Crystal record: Mn2Al5Ga (Cmmm)

Mn2Al5Ga was built from MnAl3 (I4/mmm) by replacing 16.7% of the Al by Ga in an ordered pattern.

r2SCAN: meta-GGA DFT, gave the structure
HISS: hybrid DFT, relaxed for itself
PBEsol: plane-wave DFT, relaxed for itself

Computing times, on virtual CPUs of a shared AMD EPYC server
Method | k-points | One run
r2SCAN | 9×9×8 | 1.8 min on 1 CPU
PBEsol | 9×9×8 | 72 s on 1 CPU
r2SCAN (second run) | 9×9×8 | 1.7 min on 1 CPU
HISS | 7×7×7 | 47 s on 8 CPUs
PBEsol+DMFT (w2dynamics) | 8×8×6 | not given
One run is the wall time to compute the 8-atom cell from scratch, at fixed geometry with those k-points, plus any analysis of its bands, orbitals and charges, which differs between methods. DMFT's k-points and times are for primitive cells, which can have fewer atoms, and one run covers its bands and all the iterations of its loop.

r2SCAN tends to overstate a metal's moments. The formation energy's elemental references include antiferromagnetic fcc Mn. HISS tends to make a metal's bands too wide and its moments too large, so a GGA is often nearer to measurement. HISS is a doubly range-separated hybrid on PBE, with exact exchange only at middle range. Bulk Mn2Al5Ga was computed with parallel spins. At its relaxed geometry under PBEsol, the lower of two antiparallel starts ends about 25 meV per magnetic atom higher, and no other order was tried. That test may not hold for r2SCAN, which finds much larger moments.

data_Mn2Al5Ga
_symmetry_space_group_name_H-M 'Cmmm'
_symmetry_Int_Tables_number 65
_cell_length_a 5.327
_cell_length_b 7.892
_cell_length_c 5.32
_cell_angle_alpha 90
_cell_angle_beta 90
_cell_angle_gamma 90
loop_
_atom_site_label
_atom_site_fract_x
_atom_site_fract_y
_atom_site_fract_z
Ga1 0 0.5 0
Al1 0 0 0.5
Al2 0.25 0.25 0.2503
Mn1 0 0 0
Mn2 0 0.5 0.5

At 0 K, PBEsol finds no imaginary vibration at the zone centre, though the machine-learned potential SevenNet-0 finds it unstable, with imaginary vibration at the zone centre (down to 41i cm⁻¹).

Property | Method and value
Formation energy (eV/atom) | r2SCAN gives −0.191, PBEsol gives −0.179
Spin moment per atom (μB) | r2SCAN gives 0.49, HISS gives 0.92, PBEsol gives 0.44
Volume per atom (Å³) | r2SCAN gives 13.98, PBEsol gives 13.74
Bulk modulus (GPa) | r2SCAN gives 108, PBEsol gives 125

It has no band gap in r2SCAN. It has none in HISS either. Dynamical mean-field theory (PBEsol+DMFT in w2dynamics; U = 6 eV and J = 0.76 eV on Mn d) describes the paramagnet at 600 K. Such results depend on U and J. The paramagnet is a bad metal, in which d electrons of Mn scatter too strongly to form quasiparticles, so it has no mass enhancement. It has unscreened d moments of up to 1.8 μB.